Relaxed structures: Mg4P6N12S

In Mg4P6N12S, every N atom was replaced by As or Sb. Each began in the structure of Mg4P6N12S, and the atoms and the lattice relaxed within its symmetry.

Mg4P6N12S (I-43m), relaxed in MS1 (VASP):
{"group": "I-43m", "cell": {"a": 8.288}, "sites": [["Mg", "8c", 0.1712, 0.1712, 0.8288], ["N", "24g", 0.0826, 0.357, 0.357], ["P", "12d", 0, 0.25, 0.5], ["S", "2a", 0, 0, 0]]}

Mg4P6N12S (I-43m), relaxed in r2SCAN+D4 (our DFT code):
{"group": "I-43m", "cell": {"a": 8.26}, "sites": [["Mg", "8c", 0.1708, 0.1708, 0.8292], ["N", "24g", 0.0834, 0.3574, 0.3574], ["P", "12d", 0, 0.25, 0.5], ["S", "2a", 0, 0, 0]]}

Mg4P6N12S (I-43m), relaxed in HSE06 (our DFT code):
{"group": "I-43m", "cell": {"a": 8.279}, "sites": [["Mg", "8c", 0.1715, 0.1715, 0.8285], ["N", "24g", 0.0823, 0.3573, 0.3573], ["P", "12d", 0, 0.25, 0.5], ["S", "2a", 0, 0, 0]]}

Mg4P6N12S (I-43m), relaxed in LDA (CP2K):
{"group": "I-43m", "cell": {"a": 8.263}, "sites": [["Mg", "8c", 0.1704, 0.1704, 0.8296], ["N", "24g", 0.0826, 0.3569, 0.3569], ["P", "12d", 0, 0.25, 0.5], ["S", "2a", 0, 0, 0]]}

Mg4P6As12S (I-43m), unstable to distortion according to a learned potential, relaxed in PBEsol (our DFT code):
{"group": "I-43m", "cell": {"a": 10.567}, "sites": [["As", "24g", 0.1159, 0.3406, 0.3406], ["Mg", "8c", 0.1333, 0.1333, 0.8667], ["P", "12d", 0, 0.25, 0.5], ["S", "2a", 0, 0, 0]]}

Mg4P6As12S (I-43m), unstable to distortion according to a learned potential, relaxed in MS1 (VASP):
{"group": "I-43m", "cell": {"a": 10.629}, "sites": [["As", "24g", 0.1145, 0.3411, 0.3411], ["Mg", "8c", 0.1341, 0.1341, 0.8659], ["P", "12d", 0, 0.25, 0.5], ["S", "2a", 0, 0, 0]]}

Mg4P6As12S (I-43m), unstable to distortion according to a learned potential, relaxed in HSE06 (our DFT code):
{"group": "I-43m", "cell": {"a": 10.607}, "sites": [["As", "24g", 0.1139, 0.3422, 0.3422], ["Mg", "8c", 0.1342, 0.1342, 0.8658], ["P", "12d", 0, 0.25, 0.5], ["S", "2a", 0, 0, 0]]}

Mg4P6As12S (I-43m), unstable to distortion according to a learned potential, relaxed in LDA (CP2K):
{"group": "I-43m", "cell": {"a": 10.498}, "sites": [["As", "24g", 0.116, 0.3376, 0.3376], ["Mg", "8c", 0.1336, 0.1336, 0.8664], ["P", "12d", 0, 0.25, 0.5], ["S", "2a", 0, 0, 0]]}

Mg4P6Sb12S (I-43m), unstable to distortion according to a learned potential, relaxed in PBEsol (our DFT code):
{"group": "I-43m", "cell": {"a": 11.357}, "sites": [["Mg", "8c", 0.1243, 0.1243, 0.8757], ["P", "12d", 0, 0.25, 0.5], ["S", "2a", 0, 0, 0], ["Sb", "24g", 0.1266, 0.3385, 0.3385]]}

Mg4P6Sb12S (I-43m), unstable to distortion according to a learned potential, relaxed in MS1 (VASP):
{"group": "I-43m", "cell": {"a": 11.405}, "sites": [["Mg", "8c", 0.1244, 0.1244, 0.8756], ["P", "12d", 0, 0.25, 0.5], ["S", "2a", 0, 0, 0], ["Sb", "24g", 0.1266, 0.3384, 0.3384]]}

Mg4P6Sb12S (I-43m), unstable to distortion according to a learned potential, relaxed in r2SCAN+D4 (our DFT code):
{"group": "I-43m", "cell": {"a": 11.379}, "sites": [["Mg", "8c", 0.1243, 0.1243, 0.8757], ["P", "12d", 0, 0.25, 0.5], ["S", "2a", 0, 0, 0], ["Sb", "24g", 0.1261, 0.3416, 0.3416]]}

Mg4P6Sb12S (I-43m), unstable to distortion according to a learned potential, relaxed in HSE06 (our DFT code):
{"group": "I-43m", "cell": {"a": 11.404}, "sites": [["Mg", "8c", 0.1253, 0.1253, 0.8747], ["P", "12d", 0, 0.25, 0.5], ["S", "2a", 0, 0, 0], ["Sb", "24g", 0.123, 0.3398, 0.3398]]}

Mg4P6Sb12S (I-43m), unstable to distortion according to a learned potential, relaxed in LDA (CP2K):
{"group": "I-43m", "cell": {"a": 11.329}, "sites": [["Mg", "8c", 0.1238, 0.1238, 0.8762], ["P", "12d", 0, 0.25, 0.5], ["S", "2a", 0, 0, 0], ["Sb", "24g", 0.1266, 0.3383, 0.3383]]}
